Relaxed structures: Sc5SnBi4

Films of Sc5SnBi4 with (110) faces were cut to different thicknesses. Each has the bulk's composition, and bare surfaces. Indices refer to the conventional cell of the ordered crystal (I4/m). On the cubic axes of the simpler crystal in which Sn and Bi aren't told apart, (110) is of the type {210}. The in-plane lattice was held at the bulk's, and all atoms relaxed.

Sc5SnBi4 (I4/m), relaxed in PBEsol:
{"group": "I4/m", "cell": {"a": 9.356, "c": 5.916}, "sites": [["Bi", "8h", 0.0977, 0.699, 0], ["Sc", "2a", 0, 0, 0], ["Sc", "8h", 0.0995, 0.7051, 0.5], ["Sn", "2b", 0, 0, 0.5]]}

The (110) surface of Sc5SnBi4 (I4/m), 6.6 Å film, relaxed in r2SCAN:
10
Lattice="7.3353 0 0 -2.4443 5.4667 0 0 0 18.2753" pbc="T T F"
Bi 4.845 2.166 6.375
Sc 3.52 4.854 6.735
Bi 1.041 3.745 7.532
Sc 2.575 1.152 8.043
Sn 0 0 9.138
Sc -1.222 2.733 9.138
Sc 2.316 4.315 10.233
Bi 3.85 1.721 10.744
Sc 1.371 0.613 11.54
Bi 0.046 3.3 11.901

The (110) surface of Sc5SnBi4 (I4/m), 6.6 Å film, relaxed in PBEsol:
10
Lattice="7.2469 -0.0001 0 -2.415 5.4011 0 0 0 18.2753" pbc="T T F"
Bi 4.806 2.149 6.402
Sc 3.48 4.797 6.753
Bi 1 3.688 7.494
Sc 2.558 1.144 8.088
Sn 0 0 9.138
Sc -1.208 2.701 9.138
Sc 2.274 4.257 10.187
Bi 3.832 1.713 10.781
Sc 1.352 0.604 11.523
Bi 0.026 3.252 11.873

The (110) surface of Sc5SnBi4 (I4/m), 13.2 Å film, relaxed in r2SCAN:
20
Lattice="7.3353 0 0 -2.4443 5.4667 0 0 0 24.8911" pbc="T T F"
Bi 4.827 2.158 6.252
Sc 3.523 4.855 6.716
Bi 1.097 3.77 7.67
Sc 2.543 1.137 7.895
Sc 6.051 2.706 8.987
Sn 0.06 0.027 9.086
Sc 2.501 4.398 10.387
Bi 3.687 1.649 10.524
Sc 1.172 0.524 11.737
Bi 0.02 3.289 11.733
Sc 4.941 2.209 13.154
Bi 3.649 4.911 13.159
Bi 2.426 1.085 14.367
Sc 1.168 3.802 14.504
Sn 6.053 2.707 15.805
Sc 0.062 0.028 15.904
Sc 3.57 1.596 16.996
Bi 2.572 4.43 17.221
Sc 0.146 3.345 18.175
Bi 1.286 0.575 18.639

The (110) surface of Sc5SnBi4 (I4/m), 13.2 Å film, relaxed in PBEsol:
20
Lattice="7.2469 -0.0001 0 -2.415 5.4011 0 0 0 24.8911" pbc="T T F"
Bi 4.799 2.146 6.316
Sc 3.491 4.801 6.785
Bi 1.06 3.714 7.695
Sc 2.521 1.127 7.926
Sc 5.967 2.668 9.049
Sn 0.079 0.035 9.134
Sc 2.481 4.35 10.389
Bi 3.624 1.62 10.548
Bi 0.039 3.258 11.74
Sc 1.147 0.513 11.767
Sc 4.892 2.188 13.125
Bi 3.586 4.844 13.151
Bi 2.416 1.08 14.343
Sc 1.143 3.752 14.502
Sc 0.072 0.032 15.842
Sn 5.961 2.665 15.757
Sc 3.518 1.573 16.965
Bi 2.565 4.387 17.196
Sc 0.133 3.3 18.107
Bi 1.24 0.555 18.575

The (110) surface of Sc5SnBi4 (I4/m), 19.8 Å film, relaxed in r2SCAN:
30
Lattice="7.3353 0 0 -2.4443 5.4667 0 0 0 31.5069" pbc="T T F"
Bi 4.83 2.159 6.209
Sc 3.538 4.862 6.693
Bi 1.095 3.77 7.607
Sc 2.547 1.139 7.855
Sc 6.053 2.706 8.941
Sn 0.071 0.032 9.069
Sc 2.487 4.392 10.325
Bi 3.696 1.652 10.485
Sc 1.203 0.538 11.723
Bi 0.009 3.284 11.676
Sc 4.937 2.207 13.128
Bi 3.643 4.909 13.072
Bi 2.45 1.095 14.417
Sc 1.169 3.803 14.415
Sc 0 0 15.753
Sn -1.222 2.733 15.753
Sc 3.722 1.664 17.092
Bi 2.441 4.371 17.09
Bi 1.248 0.558 18.435
Sc -0.046 3.259 18.379
Bi 4.882 2.183 19.831
Sc 3.688 4.929 19.784
Bi 1.195 3.814 21.022
Sc 2.404 1.075 21.182
Sn 4.82 5.435 22.438
Sc -1.162 2.76 22.566
Sc 2.344 4.328 23.651
Bi 3.796 1.697 23.899
Sc 1.353 0.605 24.814
Bi 0.061 3.307 25.298

The (110) surface of Sc5SnBi4 (I4/m), 19.8 Å film, relaxed in PBEsol:
30
Lattice="7.2469 -0.0001 0 -2.415 5.4011 0 0 0 31.5069" pbc="T T F"
Bi 4.809 2.15 6.313
Sc 3.522 4.815 6.806
Bi 1.072 3.72 7.668
Sc 2.536 1.134 7.934
Sc 5.981 2.674 9.033
Sn 0.1 0.045 9.167
Sc 2.47 4.345 10.367
Bi 3.653 1.633 10.552
Bi 0.022 3.25 11.711
Sc 1.199 0.536 11.798
Bi 3.595 4.848 13.096
Sc 4.89 2.187 13.153
Bi 2.432 1.087 14.442
Sc 1.154 3.756 14.423
Sc 0 0 15.753
Sn -1.208 2.701 15.753
Sc 3.678 1.644 17.084
Bi 2.4 4.314 17.065
Bi 1.237 0.553 18.411
Sc -0.058 3.214 18.354
Sc 3.633 4.865 19.709
Bi 4.81 2.151 19.796
Bi 1.179 3.768 20.955
Sc 2.362 1.056 21.14
Sn 4.732 5.356 22.34
Sc -1.149 2.727 22.474
Sc 2.296 4.267 23.573
Bi 3.76 1.681 23.839
Sc 1.31 0.586 24.701
Bi 0.023 3.251 25.194
